Crystal record: RbScRu2O6 (I-42m)

This crystal was derived from KScRu2O6 (I-42m; itself made from SrRuO3 by substitution) by replacing K by Rb.

Method
We optimised the atoms and lattice with plane-wave PBEsol in Quantum ESPRESSO, keeping the symmetry. For comparison we relaxed it with the machine-learned potential SevenNet-l3i5 and r2SCAN (VASP).

Computing times, on virtual CPUs of a shared server
Method | k-points | One run
PBEsol (Quantum ESPRESSO) | 8×8×8 | 1.8 min on 6 CPUs
r2SCAN (VASP) | 8×8×8 | not given
SevenNet-l3i5 | n/a | under 1 s on 1 CPU
One run is the wall time to compute the 10-atom cell from scratch, at fixed geometry with those k-points, plus any analysis of its bands, orbitals and charges, which differs between methods.

A machine-learned potential finds that this structure, once disturbed, distorts and gains at least 33 meV per atom. The density of states is a broadened average over interpolated bands, and can be 20% or more from the value at the Fermi level itself.

Structure
The crystal is tetragonal (I-42m). Its primitive cell in JSON:
{"lattice_angstrom": [[-2.7619, 2.7619, 3.7494], [2.7619, -2.7619, 3.7494], [2.7619, 2.7619, -3.7494]], "species": ["O", "O", "O", "O", "O", "O", "Rb", "Sc", "Ru", "Ru"], "fractional": [[0.0245, 0.0245, 0.6386], [0.6141, 0.9755, 0.0], [0.9755, 0.6141, 0.0], [0.3859, 0.3859, 0.3614], [0.0, 0.5, 0.5], [0.5, 0.0, 0.5], [0.5, 0.5, 0.0], [0.0, 0.0, 0.0], [0.75, 0.25, 0.5], [0.25, 0.75, 0.5]]}

Properties
Property | PBEsol | SevenNet-l3i5 | r2SCAN
Formation energy (eV/atom) | −1.588 | −1.469 | n/a
Volume per atom (Å³) | 11.44 | 12.01 | 11.70
Density of states at E_F (states/eV per atom) | 0.59 | n/a | 0.52

It has no band gap in PBEsol, and the states at the Fermi level are mainly Ru d and O p.

Stability
At 0 K, SevenNet-l3i5 finds it unstable, with imaginary vibration at the zone centre (down to 174i cm⁻¹).